Relaxed structures: C10H18

Hydrostatic pressure was applied to C10H18. The atoms and the lattice relaxed at each pressure.

C10H18 (P21/c), relaxed in HSE06+D3 (VASP):
{"group": "P2_1/c", "cell": {"a": 5.201, "b": 10.311, "c": 9.218, "beta": 123.03}, "sites": [["C", "4e", 0.0873, 0.1545, 0.915], ["C", "4e", 0.1489, 0.0289, 0.016], ["C", "4e", 0.1499, 0.6369, 0.7772], ["C", "4e", 0.3846, 0.0462, 0.209], ["C", "4e", 0.4453, 0.5804, 0.8072], ["H", "4e", 0.0059, 0.2282, 0.9666], ["H", "4e", 0.0582, 0.5719, 0.8326], ["H", "4e", 0.1949, 0.7294, 0.8451], ["H", "4e", 0.2427, 0.5416, 0.467], ["H", "4e", 0.3003, 0.119, 0.2602], ["H", "4e", 0.3022, 0.1918, 0.936], ["H", "4e", 0.386, 0.0661, 0.5549], ["H", "4e", 0.4017, 0.5851, 0.27], ["H", "4e", 0.4532, 0.1503, 0.737]]}

C10H18 (P21/c), relaxed in rVV10 (our DFT code):
{"group": "P2_1/c", "cell": {"a": 5.143, "b": 10.286, "c": 9.138, "beta": 123.08}, "sites": [["C", "4e", 0.0875, 0.1565, 0.9131], ["C", "4e", 0.1518, 0.0294, 0.0159], ["C", "4e", 0.1558, 0.6385, 0.7826], ["C", "4e", 0.394, 0.0467, 0.2124], ["C", "4e", 0.4568, 0.5813, 0.8126], ["H", "4e", 0.0044, 0.2305, 0.9659], ["H", "4e", 0.0628, 0.5728, 0.8388], ["H", "4e", 0.2024, 0.7319, 0.8517], ["H", "4e", 0.2463, 0.5418, 0.4655], ["H", "4e", 0.3057, 0.1944, 0.9339], ["H", "4e", 0.3087, 0.1203, 0.2648], ["H", "4e", 0.3708, 0.0669, 0.5473], ["H", "4e", 0.3888, 0.586, 0.2669], ["H", "4e", 0.4406, 0.1518, 0.7328]]}

C10H18 (P21/c), relaxed in r2SCAN+D3(BJ) (our DFT code):
{"group": "P2_1/c", "cell": {"a": 5.154, "b": 10.283, "c": 9.166, "beta": 123.09}, "sites": [["C", "4e", 0.0891, 0.1555, 0.9154], ["C", "4e", 0.149, 0.6375, 0.7787], ["C", "4e", 0.151, 0.0291, 0.0167], ["C", "4e", 0.3877, 0.0465, 0.2116], ["C", "4e", 0.4488, 0.581, 0.8101], ["H", "4e", 0.0041, 0.2286, 0.9668], ["H", "4e", 0.055, 0.5718, 0.833], ["H", "4e", 0.1935, 0.7301, 0.8472], ["H", "4e", 0.2465, 0.5416, 0.4678], ["H", "4e", 0.2994, 0.1189, 0.2621], ["H", "4e", 0.3065, 0.1935, 0.9381], ["H", "4e", 0.3815, 0.0671, 0.5509], ["H", "4e", 0.3966, 0.5862, 0.2664], ["H", "4e", 0.4493, 0.1509, 0.7348]]}

C10H18 (P21/c), at 0.5 GPa, relaxed in HSE06+D3 (VASP):
{"group": "P2_1/c", "cell": {"a": 5.12, "b": 10.205, "c": 9.087, "beta": 123.14}, "sites": [["C", "4e", 0.0887, 0.1557, 0.9134], ["C", "4e", 0.1514, 0.029, 0.0161], ["C", "4e", 0.1526, 0.6375, 0.7817], ["C", "4e", 0.3918, 0.0465, 0.212], ["C", "4e", 0.4527, 0.5812, 0.8116], ["H", "4e", 0.0055, 0.2301, 0.9654], ["H", "4e", 0.06, 0.5714, 0.8375], ["H", "4e", 0.1978, 0.7307, 0.8511], ["H", "4e", 0.2459, 0.5426, 0.4665], ["H", "4e", 0.307, 0.1934, 0.9349], ["H", "4e", 0.3072, 0.1206, 0.264], ["H", "4e", 0.3742, 0.0673, 0.5484], ["H", "4e", 0.3907, 0.5853, 0.2667], ["H", "4e", 0.4463, 0.1522, 0.734]]}

C10H18 (P21/c), at 0.5 GPa, relaxed in rVV10 (our DFT code):
{"group": "P2_1/c", "cell": {"a": 5.07, "b": 10.111, "c": 9.055, "beta": 122.8}, "sites": [["C", "4e", 0.0887, 0.1585, 0.911], ["C", "4e", 0.1536, 0.0299, 0.0158], ["C", "4e", 0.155, 0.6388, 0.7855], ["C", "4e", 0.3965, 0.0486, 0.2133], ["C", "4e", 0.4596, 0.5811, 0.8148], ["H", "4e", 0.0026, 0.2342, 0.9628], ["H", "4e", 0.0596, 0.5711, 0.841], ["H", "4e", 0.2015, 0.7332, 0.8563], ["H", "4e", 0.2507, 0.5429, 0.4661], ["H", "4e", 0.3082, 0.1236, 0.2651], ["H", "4e", 0.3097, 0.1971, 0.9319], ["H", "4e", 0.3659, 0.0663, 0.5445], ["H", "4e", 0.3836, 0.5887, 0.2659], ["H", "4e", 0.4373, 0.1533, 0.7311]]}

C10H18 (P21/c), at 0.5 GPa, relaxed in r2SCAN+D3(BJ) (our DFT code):
{"group": "P2_1/c", "cell": {"a": 5.069, "b": 10.147, "c": 9.023, "beta": 122.98}, "sites": [["C", "4e", 0.0907, 0.1571, 0.9135], ["C", "4e", 0.1507, 0.6385, 0.7832], ["C", "4e", 0.1533, 0.0293, 0.0166], ["C", "4e", 0.3935, 0.0472, 0.2141], ["C", "4e", 0.455, 0.5819, 0.814], ["H", "4e", 0.0042, 0.2314, 0.9652], ["H", "4e", 0.0557, 0.5715, 0.8383], ["H", "4e", 0.1954, 0.7321, 0.853], ["H", "4e", 0.25, 0.5427, 0.4671], ["H", "4e", 0.3037, 0.1206, 0.2653], ["H", "4e", 0.3115, 0.1954, 0.9362], ["H", "4e", 0.3715, 0.0681, 0.5452], ["H", "4e", 0.3873, 0.5874, 0.2637], ["H", "4e", 0.4435, 0.1531, 0.7324]]}

C10H18 (P21/c), at 1 GPa, relaxed in HSE06+D3 (VASP):
{"group": "P2_1/c", "cell": {"a": 5.055, "b": 10.085, "c": 8.975, "beta": 122.91}, "sites": [["C", "4e", 0.0894, 0.1572, 0.9117], ["C", "4e", 0.1528, 0.0294, 0.016], ["C", "4e", 0.1534, 0.6384, 0.785], ["C", "4e", 0.3947, 0.0475, 0.2136], ["C", "4e", 0.4563, 0.5816, 0.8142], ["H", "4e", 0.0045, 0.2326, 0.964], ["H", "4e", 0.0595, 0.5712, 0.8412], ["H", "4e", 0.199, 0.7324, 0.8555], ["H", "4e", 0.2488, 0.5432, 0.466], ["H", "4e", 0.3081, 0.1222, 0.2659], ["H", "4e", 0.3099, 0.1954, 0.9331], ["H", "4e", 0.3684, 0.0677, 0.5447], ["H", "4e", 0.3857, 0.587, 0.2652], ["H", "4e", 0.4426, 0.1535, 0.7326]]}

C10H18 (P21/c), at 1 GPa, relaxed in rVV10 (our DFT code):
{"group": "P2_1/c", "cell": {"a": 5.019, "b": 10.012, "c": 8.966, "beta": 122.63}, "sites": [["C", "4e", 0.0903, 0.1596, 0.9098], ["C", "4e", 0.1546, 0.6395, 0.7881], ["C", "4e", 0.1549, 0.03, 0.0158], ["C", "4e", 0.399, 0.0491, 0.2147], ["C", "4e", 0.4618, 0.5818, 0.8169], ["H", "4e", 0.003, 0.2362, 0.9618], ["H", "4e", 0.0584, 0.5708, 0.8439], ["H", "4e", 0.2007, 0.7346, 0.8597], ["H", "4e", 0.253, 0.5438, 0.4658], ["H", "4e", 0.3095, 0.1248, 0.2669], ["H", "4e", 0.3134, 0.1984, 0.9309], ["H", "4e", 0.3616, 0.0671, 0.5415], ["H", "4e", 0.3789, 0.5895, 0.2643], ["H", "4e", 0.4355, 0.1549, 0.73]]}

C10H18 (P21/c), at 1 GPa, relaxed in r2SCAN+D3(BJ) (our DFT code):
{"group": "P2_1/c", "cell": {"a": 5.008, "b": 10.033, "c": 8.925, "beta": 122.79}, "sites": [["C", "4e", 0.0919, 0.1584, 0.912], ["C", "4e", 0.151, 0.6393, 0.7861], ["C", "4e", 0.1548, 0.0296, 0.0165], ["C", "4e", 0.3965, 0.048, 0.2156], ["C", "4e", 0.4583, 0.5825, 0.8164], ["H", "4e", 0.0039, 0.2337, 0.9639], ["H", "4e", 0.0549, 0.5714, 0.8416], ["H", "4e", 0.1958, 0.7339, 0.8569], ["H", "4e", 0.2529, 0.5434, 0.4668], ["H", "4e", 0.305, 0.1222, 0.2672], ["H", "4e", 0.315, 0.1971, 0.9349], ["H", "4e", 0.3659, 0.0687, 0.5419], ["H", "4e", 0.3821, 0.5888, 0.262], ["H", "4e", 0.4402, 0.1546, 0.7312]]}

C10H18 (P21/c), at 1.5 GPa, relaxed in HSE06+D3 (VASP):
{"group": "P2_1/c", "cell": {"a": 4.997, "b": 10.02, "c": 8.903, "beta": 123.05}, "sites": [["C", "4e", 0.0907, 0.158, 0.9111], ["C", "4e", 0.1548, 0.0295, 0.0163], ["C", "4e", 0.1549, 0.6391, 0.7874], ["C", "4e", 0.3997, 0.0478, 0.2159], ["C", "4e", 0.4617, 0.5823, 0.8171], ["H", "4e", 0.0046, 0.2339, 0.9635], ["H", "4e", 0.06, 0.5713, 0.8438], ["H", "4e", 0.2007, 0.7337, 0.8585], ["H", "4e", 0.2518, 0.5437, 0.4662], ["H", "4e", 0.3118, 0.1229, 0.2684], ["H", "4e", 0.3142, 0.1964, 0.9332], ["H", "4e", 0.3599, 0.0685, 0.5405], ["H", "4e", 0.3776, 0.5875, 0.262], ["H", "4e", 0.4371, 0.1546, 0.7306]]}

C10H18 (P21/c), at 1.5 GPa, relaxed in rVV10 (our DFT code):
{"group": "P2_1/c", "cell": {"a": 4.976, "b": 9.998, "c": 8.857, "beta": 122.72}, "sites": [["C", "4e", 0.0909, 0.1601, 0.9096], ["C", "4e", 0.1563, 0.03, 0.0159], ["C", "4e", 0.1574, 0.6411, 0.7909], ["C", "4e", 0.4038, 0.0483, 0.2175], ["C", "4e", 0.467, 0.5834, 0.8197], ["H", "4e", 0.0035, 0.2364, 0.963], ["H", "4e", 0.0617, 0.5728, 0.8485], ["H", "4e", 0.2039, 0.7368, 0.8624], ["H", "4e", 0.2538, 0.5437, 0.4644], ["H", "4e", 0.3142, 0.1236, 0.2711], ["H", "4e", 0.3158, 0.1991, 0.9309], ["H", "4e", 0.3531, 0.0696, 0.5369], ["H", "4e", 0.372, 0.5888, 0.2609], ["H", "4e", 0.4315, 0.1562, 0.7293]]}

C10H18 (P21/c), at 1.5 GPa, relaxed in r2SCAN+D3(BJ) (our DFT code):
{"group": "P2_1/c", "cell": {"a": 4.952, "b": 9.974, "c": 8.854, "beta": 122.87}, "sites": [["C", "4e", 0.0939, 0.1591, 0.9116], ["C", "4e", 0.1513, 0.64, 0.7883], ["C", "4e", 0.1569, 0.0296, 0.0169], ["C", "4e", 0.4009, 0.0481, 0.2178], ["C", "4e", 0.4625, 0.5832, 0.8191], ["H", "4e", 0.0043, 0.2348, 0.9635], ["H", "4e", 0.0541, 0.5714, 0.8439], ["H", "4e", 0.1958, 0.735, 0.8595], ["H", "4e", 0.2559, 0.544, 0.4671], ["H", "4e", 0.3079, 0.1227, 0.2695], ["H", "4e", 0.3199, 0.198, 0.9352], ["H", "4e", 0.359, 0.0698, 0.538], ["H", "4e", 0.3745, 0.589, 0.2589], ["H", "4e", 0.436, 0.1559, 0.7292]]}

C10H18 (P21/c), at 2 GPa, relaxed in HSE06+D3 (VASP):
{"group": "P2_1/c", "cell": {"a": 4.952, "b": 9.928, "c": 8.833, "beta": 122.87}, "sites": [["C", "4e", 0.0918, 0.1591, 0.91], ["C", "4e", 0.1546, 0.6395, 0.7894], ["C", "4e", 0.1559, 0.0297, 0.0163], ["C", "4e", 0.4015, 0.0485, 0.2168], ["C", "4e", 0.4636, 0.5826, 0.8187], ["H", "4e", 0.0043, 0.2358, 0.9623], ["H", "4e", 0.0586, 0.5709, 0.8459], ["H", "4e", 0.2002, 0.7348, 0.8614], ["H", "4e", 0.254, 0.5443, 0.466], ["H", "4e", 0.3122, 0.1243, 0.2694], ["H", "4e", 0.317, 0.1977, 0.9321], ["H", "4e", 0.3566, 0.0688, 0.5383], ["H", "4e", 0.3741, 0.5887, 0.261], ["H", "4e", 0.4352, 0.1557, 0.7296]]}

C10H18 (P21/c), at 2 GPa, relaxed in rVV10 (our DFT code):
{"group": "P2_1/c", "cell": {"a": 4.939, "b": 9.909, "c": 8.806, "beta": 122.53}, "sites": [["C", "4e", 0.0924, 0.161, 0.9085], ["C", "4e", 0.1559, 0.6412, 0.7924], ["C", "4e", 0.1572, 0.0301, 0.0159], ["C", "4e", 0.4048, 0.049, 0.218], ["C", "4e", 0.4675, 0.5836, 0.8209], ["H", "4e", 0.0037, 0.2382, 0.9614], ["H", "4e", 0.0593, 0.5718, 0.8498], ["H", "4e", 0.2019, 0.7374, 0.8648], ["H", "4e", 0.2558, 0.5446, 0.4646], ["H", "4e", 0.3139, 0.1252, 0.2714], ["H", "4e", 0.3188, 0.2, 0.9299], ["H", "4e", 0.3517, 0.0696, 0.5354], ["H", "4e", 0.3695, 0.5898, 0.2603], ["H", "4e", 0.4312, 0.1574, 0.7285]]}

C10H18 (P21/c), at 2 GPa, relaxed in r2SCAN+D3(BJ) (our DFT code):
{"group": "P2_1/c", "cell": {"a": 4.91, "b": 9.881, "c": 8.794, "beta": 122.66}, "sites": [["C", "4e", 0.0956, 0.1599, 0.9105], ["C", "4e", 0.1498, 0.6401, 0.7901], ["C", "4e", 0.158, 0.0296, 0.0169], ["C", "4e", 0.4022, 0.0488, 0.2185], ["C", "4e", 0.4632, 0.5834, 0.8205], ["H", "4e", 0.0046, 0.2367, 0.962], ["H", "4e", 0.0517, 0.5704, 0.8456], ["H", "4e", 0.1937, 0.7357, 0.8622], ["H", "4e", 0.2581, 0.545, 0.4672], ["H", "4e", 0.3078, 0.1243, 0.2699], ["H", "4e", 0.3234, 0.1989, 0.9341], ["H", "4e", 0.3572, 0.0699, 0.5361], ["H", "4e", 0.3715, 0.59, 0.2581], ["H", "4e", 0.4353, 0.1571, 0.7283]]}
